Computed properties of MgLi5P (P4/mmm)

MgLi5P was modelled from MgPd5P (P4/mmm) by replacing Pd by Li.

Method
Structure relaxed by PBEsol in the program VASP. Relaxed separately: the machine-learned potential PET-OMat-S.

Computing times, on virtual CPUs of a shared server
Method | k-points | Work | Runs | Total CPU time
PBEsol (VASP) | 10×10×6 | 5 cells of 7 atoms, relaxed | 31 | 33 min
PET-OMat-S | n/a | 5 cells of 7 atoms, relaxed, some with phonons and elastic constants | 90 | 0.5 min
This crystal was computed as one of a series. A total includes any relaxation, mostly from another method's geometry, and further runs for band edges, spin states, other properties or references, whose cells and meshes can differ.

A machine-learned potential finds that this structure, once disturbed, distorts and gains at least 13 meV per atom. The formation energy's elemental references include orthorhombic P. The density of states is a broadened average over interpolated bands, and can be 20% or more from the value at the Fermi level itself.

Properties
Formation energy (eV/atom): PBEsol gives −0.302, PET-OMat-S gives −0.306
Volume per atom (Å³): PBEsol gives 18.22, PET-OMat-S gives 18.48
Bulk modulus (GPa): PET-OMat-S gives 23
Density of states at E_F (states/eV per atom): PBEsol gives 0.32

It has no band gap in PBEsol, and the states at the Fermi level are mainly Li p, P p and Mg p.

Stability
At 0 K, PET-OMat-S finds it unstable, with imaginary vibration in a supercell of 28 atoms (down to 124i cm⁻¹).

Structure
data_MgLi5P
_symmetry_space_group_name_H-M 'P4/mmm'
_symmetry_Int_Tables_number 123
_cell_length_a 4.252
_cell_length_b 4.252
_cell_length_c 7.055
_cell_angle_alpha 90
_cell_angle_beta 90
_cell_angle_gamma 90
loop_
_atom_site_label
_atom_site_fract_x
_atom_site_fract_y
_atom_site_fract_z
Mg1 0.5 0.5 0
P1 0 0 0.5
Li1 0 0.5 0.321
Li2 0 0 0